Relaxed structures: Ti3O4

In Ti3O4, every Ti atom was replaced by V or Zr. Each began in the structure of Ti3O4, and the atoms and the lattice relaxed within its symmetry.

Ti3O4 (I4/mmm), relaxed in N12 (VASP):
{"group": "I4/mmm", "cell": {"a": 4.09, "c": 8.083}, "sites": [["O", "4c", 0, 0.5, 0], ["O", "4e", 0, 0, 0.2573], ["Ti", "2a", 0, 0, 0], ["Ti", "4d", 0, 0.5, 0.25]]}

Ti3O4 (I4/mmm), relaxed in HISS (our DFT code):
{"group": "I4/mmm", "cell": {"a": 4.091, "c": 8.093}, "sites": [["O", "4c", 0, 0.5, 0], ["O", "4e", 0, 0, 0.257], ["Ti", "2a", 0, 0, 0], ["Ti", "4d", 0, 0.5, 0.25]]}

V3O4 (I4/mmm), spin-polarized, unstable to distortion according to a learned potential, relaxed in r2SCAN (our DFT code) (doubtful):
{"group": "I4/mmm", "cell": {"a": 4.069, "c": 8.294}, "sites": [["O", "4c", 0, 0.5, 0], ["O", "4e", 0, 0, 0.2454], ["V", "2a", 0, 0, 0], ["V", "4d", 0, 0.5, 0.25]]}

V3O4 (I4/mmm), spin-polarized, unstable to distortion according to a learned potential, relaxed in PBEsol (our DFT code) (doubtful):
{"group": "I4/mmm", "cell": {"a": 4.028, "c": 7.922}, "sites": [["O", "4c", 0, 0.5, 0], ["O", "4e", 0, 0, 0.2562], ["V", "2a", 0, 0, 0], ["V", "4d", 0, 0.5, 0.25]]}

V3O4 (I4/mmm), spin-polarized, unstable to distortion according to a learned potential, relaxed in N12 (VASP) (doubtful):
{"group": "I4/mmm", "cell": {"a": 4.016, "c": 7.935}, "sites": [["O", "4c", 0, 0.5, 0], ["O", "4e", 0, 0, 0.255], ["V", "2a", 0, 0, 0], ["V", "4d", 0, 0.5, 0.25]]}

Zr3O4 (I4/mmm), relaxed in r2SCAN (our DFT code):
{"group": "I4/mmm", "cell": {"a": 4.441, "c": 8.788}, "sites": [["O", "4c", 0, 0.5, 0], ["O", "4e", 0, 0, 0.2586], ["Zr", "2a", 0, 0, 0], ["Zr", "4d", 0, 0.5, 0.25]]}

Zr3O4 (I4/mmm), relaxed in PBEsol (our DFT code):
{"group": "I4/mmm", "cell": {"a": 4.411, "c": 8.725}, "sites": [["O", "4c", 0, 0.5, 0], ["O", "4e", 0, 0, 0.2596], ["Zr", "2a", 0, 0, 0], ["Zr", "4d", 0, 0.5, 0.25]]}

Zr3O4 (I4/mmm), relaxed in N12 (VASP):
{"group": "I4/mmm", "cell": {"a": 4.403, "c": 8.705}, "sites": [["O", "4c", 0, 0.5, 0], ["O", "4e", 0, 0, 0.2602], ["Zr", "2a", 0, 0, 0], ["Zr", "4d", 0, 0.5, 0.25]]}

Zr3O4 (I4/mmm), relaxed in HSE06 (our DFT code):
{"group": "I4/mmm", "cell": {"a": 4.419, "c": 8.739}, "sites": [["O", "4c", 0, 0.5, 0], ["O", "4e", 0, 0, 0.2595], ["Zr", "2a", 0, 0, 0], ["Zr", "4d", 0, 0.5, 0.25]]}

Zr3O4 (I4/mmm), relaxed in HISS (our DFT code):
{"group": "I4/mmm", "cell": {"a": 4.412, "c": 8.73}, "sites": [["O", "4c", 0, 0.5, 0], ["O", "4e", 0, 0, 0.2591], ["Zr", "2a", 0, 0, 0], ["Zr", "4d", 0, 0.5, 0.25]]}

V3O4 (I4/mmm), held on the lattice of Ti3O4, spin-polarized, relaxed in r2SCAN (our DFT code) (doubtful: the cells may be in different spin or electronic states, so their differences needn't come from the stated change):
{"group": "I4/mmm", "cell": {"a": 4.125, "c": 8.158}, "sites": [["O", "4c", 0, 0.5, 0], ["O", "4e", 0, 0, 0.2414], ["V", "2a", 0, 0, 0], ["V", "4d", 0, 0.5, 0.25]]}

V3O4 (I4/mmm), held on the lattice of Ti3O4, spin-polarized, relaxed in PBEsol (our DFT code) (doubtful):
{"group": "I4/mmm", "cell": {"a": 4.1, "c": 8.098}, "sites": [["O", "4c", 0, 0.5, 0], ["O", "4e", 0, 0, 0.251], ["V", "2a", 0, 0, 0], ["V", "4d", 0, 0.5, 0.25]]}

V3O4 (I4/mmm), held on the lattice of Ti3O4, spin-polarized, relaxed in N12 (VASP) (doubtful):
{"group": "I4/mmm", "cell": {"a": 4.09, "c": 8.083}, "sites": [["O", "4c", 0, 0.5, 0], ["O", "4e", 0, 0, 0.2501], ["V", "2a", 0, 0, 0], ["V", "4d", 0, 0.5, 0.25]]}
